Relaxed structures: TlAsGe2N4

Hydrostatic pressure was applied to TlAsGe2N4. The atoms and the lattice relaxed at each pressure.

TlAsGe2N4 (I-4), at 2 GPa, relaxed in PBEsol (GPAW):
{"group": "I-4", "cell": {"a": 5.172, "c": 8.129}, "sites": [["As", "2b", 0, 0, 0.5], ["Ge", "2a", 0, 0, 0], ["Ge", "2c", 0, 0.5, 0.25], ["N", "8g", 0.1748, 0.7343, 0.1131], ["Tl", "2d", 0, 0.5, 0.75]]}

TlAsGe2N4 (I-4), at 4 GPa, relaxed in PBEsol (GPAW):
{"group": "I-4", "cell": {"a": 5.212, "c": 7.836}, "sites": [["As", "2b", 0, 0, 0.5], ["Ge", "2a", 0, 0, 0], ["Ge", "2c", 0, 0.5, 0.25], ["N", "8g", 0.1768, 0.7327, 0.1111], ["Tl", "2d", 0, 0.5, 0.75]]}

TlAsGe2N4 (I-4), at 8 GPa, relaxed in PBEsol (GPAW):
{"group": "I-4", "cell": {"a": 5.336, "c": 7.064}, "sites": [["As", "2b", 0, 0, 0.5], ["Ge", "2a", 0, 0, 0], ["Ge", "2c", 0, 0.5, 0.25], ["N", "8g", 0.1812, 0.726, 0.1023], ["Tl", "2d", 0, 0.5, 0.75]]}
